Monoclinic Na2Li2HfO4 from first principles

The starting structure is a calculated one from the Alexandria database (agm004557669).

Structure relaxed by r2SCAN in our DFT code. Also run on that structure: the hybrid HSE06 (VASP) and the hybrid RS-DDH+SOC (our DFT code). Relaxed separately: PBEsol (our DFT code).

Computing times, on virtual CPUs of a shared AMD EPYC server
Method | k-points | One run
r2SCAN (our DFT code) | 8×8×8 | 69 s on 1 CPU
PBEsol (our DFT code) | 8×8×8 | 57 s on 1 CPU
r2SCAN+D3(BJ)-ATM (our DFT code) | 8×8×8 | 38 s on 1 CPU
TASK (VASP) | 8×8×8 | not given
HSE06 (VASP) | 4×4×4 | not given
RS-DDH+SOC (our DFT code) | 4×4×4 | 3.3 min on 2 CPUs
RPA@r2SCAN (VASP) | n/a | not given
One run is the wall time to compute the 9-atom cell from scratch, at fixed geometry with those k-points, plus any analysis of its bands, orbitals and charges, which differs between methods. One run of RS-DDH+SOC (our DFT code) leaves out the run for its permittivity. The RPA's time for a cell covers about twenty starts of its program, on the primitive cell and several k-meshes, which count as one run.

RS-DDH is a range-separated dielectric-dependent hybrid on PBE, with a quarter of exact exchange within the Thomas-Fermi range and a share 1/ε∞ beyond it. By the cell's electronic permittivity in r2SCAN, 1/ε∞ is 33.2%.

data_Na2Li2HfO4
_symmetry_space_group_name_H-M 'C2/m'
_symmetry_Int_Tables_number 12
_cell_length_a 10.942
_cell_length_b 3.198
_cell_length_c 7.749
_cell_angle_alpha 90
_cell_angle_beta 127.84
_cell_angle_gamma 90
loop_
_atom_site_label
_atom_site_fract_x
_atom_site_fract_y
_atom_site_fract_z
Li1 0.3426 0 0.6159
O1 0.215 0 0.3032
O2 0.4377 0 0.1139
Na1 0.1742 0 0.7814
Hf1 0 0 0

Na has 5 O at 2.33 to 2.44 Å; Hf has 6 O at 2.07 to 2.13 Å.

Band gap (eV): r2SCAN gives 3.86, HSE06 gives 4.90, PBEsol gives 3.29, RS-DDH+SOC gives 6.25
Formation energy (eV/atom): r2SCAN gives −2.529, PBEsol gives −2.363
Volume per atom (Å³): r2SCAN gives 11.90, PBEsol gives 11.90
Mean static permittivity: r2SCAN gives 10.2, PBEsol gives 10.8
Bulk modulus (GPa): PBEsol gives 72
Harmonic-mean electron mass (m_e): r2SCAN gives 0.586, PBEsol gives 0.539
Mean electronic permittivity: r2SCAN gives 3.01, PBEsol gives 3.25
Shear modulus (GPa): PBEsol gives 45
Debye temperature from elasticity (K): PBEsol gives 449

In r2SCAN the gap is direct; the valence edge is mainly O p; the conduction edge is mainly Na s and O s.

At 0 K, r2SCAN finds no imaginary vibration at the zone centre. The RPA's numerical error is about 5 meV per atom in a crystal with a clear gap and 15 in one without, or at times three times that, so it doesn't resolve smaller differences. In RPA@r2SCAN (VASP), at the r2SCAN geometry, this crystal's formation energy from the elements is −2.569 eV/atom.